Computed properties of AgHV2O6 (R3)

This crystal was derived from LiHV2O6 (R3; itself made from LiNbO3 by substitution) by replacing Li by Ag.

Method
Structure relaxed by PBEsol in the program Quantum ESPRESSO. Also run on that structure: r2SCAN (VASP). Relaxed separately: the machine-learned potential PET-MAD-S 1.6.

Computing times, on virtual CPUs of a shared server
Method | k-points | One run
PBEsol (Quantum ESPRESSO) | 6×6×6 | 3.5 min on 2 CPUs
r2SCAN (VASP) | 6×6×6 | not given
PET-MAD-S 1.6 | n/a | under 1 s on 1 CPU
One run is the wall time to compute the 10-atom cell from scratch, at fixed geometry with those k-points, plus any analysis of its bands, orbitals and charges, which differs between methods.

A machine-learned potential finds that this structure, once disturbed, distorts and gains at least 161 meV per atom. In PBEsol, the conduction edge lies off the points of symmetry and was only roughly located, which at times puts the electron mass 10% or more off. In PBEsol, the valence edge lies off the points of symmetry and was only roughly located, which at times puts the hole mass 10% or more off.

Properties
Property | Method and value
Band gap (eV) | PBEsol gives 1.05, r2SCAN gives 1.18
Formation energy (eV/atom) | PBEsol gives −1.673
Volume per atom (Å³) | PBEsol gives 10.44, PET-MAD-S 1.6 gives 10.72
Harmonic-mean electron mass (m_e) | PBEsol gives 1.642
Harmonic-mean hole mass (m_e) | PBEsol gives 1.66

In PBEsol the gap is nearly direct; the valence edge is mainly Ag d and O p; the conduction edge is mainly V d.

Stability
At 0 K, PET-MAD-S 1.6 finds it unstable, with imaginary vibration at the zone centre (down to 1498i cm⁻¹).

Structure
data_AgHV2O6
_symmetry_space_group_name_H-M 'R3'
_symmetry_Int_Tables_number 146
_cell_length_a 4.775
_cell_length_b 4.775
_cell_length_c 15.855
_cell_angle_alpha 90
_cell_angle_beta 90
_cell_angle_gamma 120
loop_
_atom_site_label
_atom_site_fract_x
_atom_site_fract_y
_atom_site_fract_z
H1 0 0 0.5755
Ag1 0 0 0.3526
O1 0.0151 0.353 0.2416
O2 0.343 0.3008 0.1099
V1 0 0 0.1555
V2 0 0 0.8616

V has 6 O at 1.71 to 2.14 Å; Ag has 6 O at 2.28 to 2.41 Å; H has 3 O at 1.51 Å.